Monoclinic In2GaTlSb4 from first principles

In2GaTlSb4 was built from In2GaAlSb4 (Pm; itself made from InSb by substitution) by replacing Al by Tl.

Method
We optimised the atoms and lattice with plane-wave PBEsol in VASP, keeping the symmetry. For comparison we relaxed it with the machine-learned potential PET-OMat-S.

Computing times, on virtual CPUs of a shared server
Method | k-points | One run
PBEsol (VASP) | 6×8×4 | 2.5 min on 4 CPUs
TPSS (VASP) | 6×8×4 | 3.4 min on 12 CPUs
PET-OMat-S | n/a | under 1 s on 1 CPU
One run is the wall time to compute the 8-atom cell from scratch, at fixed geometry with those k-points, plus any analysis of its bands, orbitals and charges, which differs between methods.

Structure
{"space_group": "Pm (No. 6)", "abc_angstrom": [6.456, 4.555, 9.119], "angles": [90, 90.01, 90], "sites": [["Tl", "1b", 0.4995, 0.5, 0.2595], ["Ga", "1a", 0.9977, 0, 0.5011], ["In", "1a", 0.0014, 0, 0.9974], ["In", "1b", 0.4999, 0.5, 0.7421], ["Sb", "1b", 0.2567, 0.5, 0.9975], ["Sb", "1a", 0.7659, 0, 0.26], ["Sb", "1b", 0.2221, 0.5, 0.5037], ["Sb", "1a", 0.7567, 0, 0.7385]]}

Tl has 4 Sb at 2.85 to 2.86 Å; In has 4 Sb at 2.81 to 2.84 Å; Ga has 4 Sb at 2.66 to 2.70 Å.

Properties
Method | Formation energy (eV/atom) | Volume per atom (Å³) | Bulk modulus (GPa)
PBEsol | −0.015 | 33.52 | n/a
PET-OMat-S | −0.050 | 35.44 | 37

It has no band gap in PBEsol.

Stability
At 0 K, PET-OMat-S finds no imaginary vibration in a supercell of 32 atoms.